Relaxed structures: NbWV2O8

Biaxial strain was applied to NbWV2O8 in the (100) plane. Positive strain is tensile. Indices refer to the conventional cell of the ordered crystal (Cmm2). On the tetragonal axes of the simpler crystal in which Nb and W aren't told apart, (100) is of the type {110}. The atoms and the rest of the lattice relaxed, so that the only stress is the imposed one.

NbWV2O8 (Cmm2), -2.4% biaxial strain in the (100) plane, spin-polarized, relaxed in PBEsol (VASP):
{"group": "Cmm2", "cell": {"a": 6.529, "b": 6.696, "c": 5.58}, "sites": [["Nb", "2b", 0, 0.5, 0.2373], ["O", "4d", 0.1976, 0, 0.2493], ["O", "4d", 0.2192, 0, 0.7497], ["O", "4e", 0, 0.2849, 0.9969], ["O", "4e", 0, 0.291, 0.5064], ["V", "2a", 0, 0, 0.9726], ["V", "2b", 0, 0.5, 0.7659], ["W", "2a", 0, 0, 0.5197]]}

NbWV2O8 (Cmm2), -1.2% biaxial strain in the (100) plane, spin-polarized, relaxed in PBEsol (VASP):
{"group": "Cmm2", "cell": {"a": 6.609, "b": 6.658, "c": 5.649}, "sites": [["Nb", "2b", 0, 0.5, 0.2344], ["O", "4d", 0.1983, 0, 0.2527], ["O", "4d", 0.2176, 0, 0.7514], ["O", "4e", 0, 0.2863, 0.997], ["O", "4e", 0, 0.2926, 0.5058], ["V", "2a", 0, 0, 0.971], ["V", "2b", 0, 0.5, 0.7607], ["W", "2a", 0, 0, 0.5201]]}

NbWV2O8 (Cmm2), +1.2% biaxial strain in the (100) plane, spin-polarized, relaxed in PBEsol (VASP):
{"group": "Cmm2", "cell": {"a": 6.584, "b": 6.77, "c": 5.786}, "sites": [["Nb", "2b", 0, 0.5, 0.7664], ["O", "4d", 0.2043, 0.5, 0.4935], ["O", "4d", 0.2119, 0.5, 0.0001], ["O", "4e", 0, 0.2002, 0.7419], ["O", "4e", 0, 0.2148, 0.25], ["V", "2a", 0, 0, 0.0369], ["V", "2b", 0, 0.5, 0.2435], ["W", "2a", 0, 0, 0.4822]]}

NbWV2O8 (Cmm2), +2.4% biaxial strain in the (100) plane, spin-polarized, relaxed in PBEsol (VASP):
{"group": "Cmm2", "cell": {"a": 6.543, "b": 6.85, "c": 5.855}, "sites": [["Nb", "2b", 0, 0.5, 0.7657], ["O", "4d", 0.2028, 0.5, 0.4927], ["O", "4d", 0.2116, 0.5, 0.9982], ["O", "4e", 0, 0.2018, 0.7385], ["O", "4e", 0, 0.2133, 0.2518], ["V", "2a", 0, 0, 0.0431], ["V", "2b", 0, 0.5, 0.2441], ["W", "2a", 0, 0, 0.4847]]}

NbWV2O8 (Cmm2), +2.4% biaxial strain in the (100) plane, other dimensions held, spin-polarized, relaxed in PBEsol (VASP):
{"group": "Cmm2", "cell": {"a": 6.621, "b": 6.85, "c": 5.855}, "sites": [["Nb", "2b", 0, 0.5, 0.7656], ["O", "4d", 0.204, 0.5, 0.496], ["O", "4d", 0.2074, 0.5, 0.9986], ["O", "4e", 0, 0.1988, 0.7406], ["O", "4e", 0, 0.2065, 0.2548], ["V", "2a", 0, 0, 0.0201], ["V", "2b", 0, 0.5, 0.2453], ["W", "2a", 0, 0, 0.4888]]}
